Relaxed structures: CuTeSe

Films of CuTeSe with (001) faces were cut to different thicknesses. Each has the bulk's composition, and bare surfaces. Indices refer to the conventional cell of the ordered crystal (P213). The in-plane lattice was held at the bulk's, and all atoms relaxed.

CuTeSe (P213), relaxed in r2SCAN (VASP):
{"group": "P2_13", "cell": {"a": 6.396}, "sites": [["Cu", "4a", 0.0107, 0.0107, 0.0107], ["Se", "4a", 0.1117, 0.8883, 0.3883], ["Te", "4a", 0.1181, 0.6181, 0.8819]]}

The (001) surface of CuTeSe (P213), 6.3 Å film, relaxed in r2SCAN (VASP):
12
Lattice="6.3965 0 0 0 6.3965 0 0 0 17.6969" pbc="T T F"
Te 5.585 2.389 6.494
Se 4.085 5.524 6.533
Cu 3.359 3.36 7.544
Cu 6.185 6.362 7.546
Te 2.422 0.794 7.608
Se 0.783 3.959 7.787
Se 5.613 0.76 9.91
Te 3.975 3.992 10.089
Cu 3.038 0.162 10.153
Cu 0.212 3.163 10.151
Se 2.312 2.325 11.163
Te 0.812 5.587 11.203

The (001) surface of CuTeSe (P213), 6.3 Å film, relaxed in PBEsol (GPAW):
12
Lattice="6.2805 0 0 0 6.2805 0 0 0 17.6969" pbc="T T F"
Te 5.438 2.332 6.517
Se 4.031 5.415 6.522
Te 2.356 0.79 7.641
Cu 3.261 3.311 7.567
Cu 6.084 6.238 7.569
Se 0.789 3.896 7.818
Se 5.492 0.755 9.879
Cu 3.02 0.171 10.13
Cu 0.196 3.098 10.128
Te 3.925 3.93 10.056
Se 2.25 2.275 11.175
Te 0.843 5.472 11.18

The (001) surface of CuTeSe (P213), 9.4 Å film, relaxed in r2SCAN (VASP):
18
Lattice="6.3965 0 0 0 6.3965 0 0 0 20.8372" pbc="T T F"
Te 5.591 2.502 6.259
Se 4.059 5.668 6.431
Cu 6.224 0.09 7.316
Cu 3.332 3.433 7.309
Se 0.82 4.146 7.374
Te 2.414 0.889 7.587
Se 5.588 0.806 9.717
Te 3.93 4.008 9.828
Cu 3.08 0.185 10.116
Cu 6.278 3.014 10.721
Te 0.732 5.587 11.009
Se 2.39 2.393 11.12
Te 5.612 2.309 13.251
Cu 3.026 3.108 13.521
Se 4.018 5.449 13.463
Cu 0.134 6.161 13.528
Se 0.861 3.927 14.406
Te 2.392 0.696 14.578

The (001) surface of CuTeSe (P213), 12.6 Å film, relaxed in r2SCAN (VASP):
24
Lattice="6.3965 0 0 0 6.3965 0 0 0 23.9774" pbc="T T F"
Te 5.582 2.345 6.378
Se 3.993 5.525 6.537
Cu 3.247 3.243 7.332
Cu 6.185 6.318 7.441
Te 2.402 0.71 7.756
Se 0.723 3.878 7.751
Se 5.657 0.803 9.732
Te 3.964 4.013 9.716
Cu 0.08 3.18 10.308
Cu 3.229 0.146 10.405
Se 2.481 2.529 11.149
Te 0.754 5.69 11.128
Te 5.642 2.491 12.85
Se 3.916 5.728 12.828
Cu 3.168 3.344 13.573
Cu 6.316 6.378 13.669
Se 0.74 4.002 14.245
Te 2.433 0.815 14.262
Se 5.674 0.68 16.226
Te 3.995 3.908 16.222
Cu 0.212 3.12 16.536
Cu 3.149 0.044 16.645
Se 2.404 2.327 17.441
Te 0.815 5.543 17.6

The (001) surface of CuTeSe (P213), 12.6 Å film, relaxed in PBEsol (GPAW):
24
Lattice="6.2805 0 0 0 6.2805 0 0 0 23.9774" pbc="T T F"
Te 5.449 2.265 6.467
Se 3.937 5.413 6.605
Cu 3.172 3.175 7.401
Cu 6.085 6.178 7.526
Se 0.737 3.811 7.836
Te 2.334 0.696 7.864
Te 3.923 3.973 9.734
Se 5.549 0.809 9.767
Cu 0.114 3.143 10.295
Cu 3.179 0.164 10.423
Se 2.426 2.479 11.187
Te 0.773 5.576 11.198
Te 5.508 2.435 12.78
Se 3.854 5.619 12.79
Cu 3.102 3.304 13.555
Cu 6.166 0.003 13.683
Te 2.358 0.833 14.244
Se 0.731 3.95 14.211
Se 5.543 0.671 16.141
Te 3.947 3.837 16.113
Cu 0.196 3.037 16.451
Cu 3.109 0.035 16.576
Se 2.343 2.273 17.373
Te 0.832 5.406 17.51
